Crystal record: NaLaY2Ru (P4/mmm)

This crystal was built from CaLaY2Ru (P4/mmm) by replacing Ca by Na.

Our DFT code relaxed the cell in r2SCAN, with our DFT code's soft PAW datasets, plane waves to 500 eV, Gaussian smearing of 0.1 eV. A copy was also relaxed with the hybrid HSE06 (our DFT code).

Computing times, on virtual CPUs of a shared AMD EPYC server
Method | k-points | One run
r2SCAN (our DFT code) | 7×7×7 | 36 s on 1 CPU
r2SCAN (our DFT code, second run) | 7×7×7 | 22 s on 1 CPU
OFR2 (VASP) | 7×7×7 | not given
HSE06 (our DFT code) | 6×6×6 | 38 s on 4 CPUs
PBEsol+DMFT (w2dynamics) | 6×6×6 | not given
One run is the wall time to compute the 5-atom cell from scratch, at fixed geometry with those k-points, plus any analysis of its bands, orbitals and charges, which differs between methods. DMFT's k-points and times are for primitive cells, which can have fewer atoms, and one run covers its bands and all the iterations of its loop.

The plasma energy is the unscreened one, from the bands' slopes on the Fermi surface, which was sampled on a fine grid of its own, and not on the k-mesh. It is not the plasmon's energy, which is shifted by transitions between bands. Among metals that have been measured, Drude fits to optical data mostly come within 10% of such values for simple and noble metals. They are up to about 40% lower for transition metals and their compounds, and lower still for strongly correlated ones. The mean over directions is a root mean square. The product ρλ of resistivity and mean free path follows from the Fermi surface alone, which was sampled on a fine grid of its own, and not on the k-mesh. It assumes one mean free path λ for all electrons, and gives neither ρ nor λ by itself. The smaller it is, the less resistivity a thin film's or wire's surfaces add. As a guide to real films it is rough: among metals that have been measured, fits to resistivity against thickness match it for some, and are larger for most, at times tenfold. The mean over directions is a harmonic one. HSE06 tends to make a metal's bands too wide and its moments too large, so a GGA is often nearer to measurement.

The crystal is tetragonal, P4/mmm (No. 123), with a = 5.485 Å, c = 5.531 Å. Its sites are Na 1a (0, 0, 0); Y 2e (0, 1/2, 1/2); Ru 1d (1/2, 1/2, 1/2); La 1c (1/2, 1/2, 0).

Formation energy (eV/atom): r2SCAN gives −0.098, HSE06 gives −0.146
Volume per atom (Å³): r2SCAN gives 33.28, HSE06 gives 33.43
Drude plasma energy (mean over directions), in eV: r2SCAN gives 3.18
Resistivity times mean free path, ρλ (mean over directions), in 10⁻¹⁶ Ω m²: r2SCAN gives 18.8

It has no band gap in r2SCAN. It has none in HSE06 either. Dynamical mean-field theory (PBEsol+DMFT in w2dynamics; U = 4.7 eV and J = 0.62 eV on Ru d; no 4f states) describes the paramagnet at 600 K. Such results depend on U and J. The paramagnet is a Fermi liquid. It has a mass enhancement of 1.0 and no large unscreened d moment.

At 0 K, PBEsol in our DFT code finds an imaginary vibration in a supercell of 40 atoms, which may only come from too few k-points, though HSE06 finds no imaginary vibration at the zone centre.